Cd2Mg2S3Te (R3m)

This crystal was built from Cd2Zn2S3Te (R3m; itself made from CdS by substitution) by replacing Zn by Mg.

Structure relaxed by r2SCAN in our DFT code. Also run on that structure: G0W0@r2SCAN (VASP).

Computing times, on virtual CPUs of a shared AMD EPYC server
Method | k-points | One run
r2SCAN (our DFT code) | 7×7×7 | 2 min on 1 CPU
mBEEF (VASP) | 7×7×7 | not given
r2SCAN+D3(BJ)-ATM+SOC (our DFT code) | 7×7×7 | 2.5 min on 2 CPUs
B3PW91 (VASP) | 4×4×4 | not given
HSE06 (VASP) | 4×4×4 | not given
G0W0@r2SCAN (VASP) | 3×3×3 | not given
One run is the wall time to compute the 8-atom cell from scratch, at fixed geometry with those k-points, plus any analysis of its bands, orbitals and charges, which differs between methods.

The G0W0@r2SCAN gap is rough, as its basis and k-mesh aren't fully converged. Spin-orbit coupling is left out of the properties listed below, though the crystal holds Te. The formation energy's elemental references include the S8 molecule. For the thermal conductivity, force constants were fitted to randomly displaced supercells, with k-meshes of their own, for the phonons' Boltzmann equation with three-phonon, four-phonon and isotope scattering. The crystal is perfect, ordered and at its 0 K volume, and conduction and scattering by electrons are left out. With r2SCAN or PBEsol, half of about 90 measured crystals came within a fifth and nine in ten within a factor of 2, not counting the softest and most anharmonic, for which no value is given. A random alloy can conduct several times less than an ordered one, and tens of times less if its masses differ widely. A learned potential lacks long-range dipole forces, and is typically 10 to 25% from DFT.

Method | Band gap (eV) | Formation energy (eV/atom) | Volume per atom (Å³) | Mean lattice thermal conductivity at 300 K (W/(m K))
r2SCAN | 0.78 | −1.122 | 26.24 | 4.69
G0W0@r2SCAN | 1.45 | n/a | n/a | n/a

In r2SCAN the gap is direct; the valence edge is mainly Te p; the conduction edge is mainly Cd s and S s. Local-orbital optB88-vdW in the program CP2K disagrees on the band gap, giving 0.13 eV. OptB88-vdW in the program VASP disagrees on the band gap, giving 0.25 eV.

At 0 K, r2SCAN finds no imaginary vibration at the zone centre.

The crystal is trigonal (R3m). Its primitive cell in POSCAR format:
Cd2Mg2S3Te
1.0
2.0978 3.6335 0
-2.0978 3.6335 0
0 -2.4224 13.7689
S Mg Cd Te
3 2 2 1
Direct
0.1799 0.1799 0.5396
0.4373 0.4373 0.312
0.6944 0.6944 0.0833
0.4967 0.4967 0.4901
0.7537 0.7537 0.261
0.0075 0.0075 0.0226
0.2412 0.2412 0.7235
0.9393 0.9393 0.8178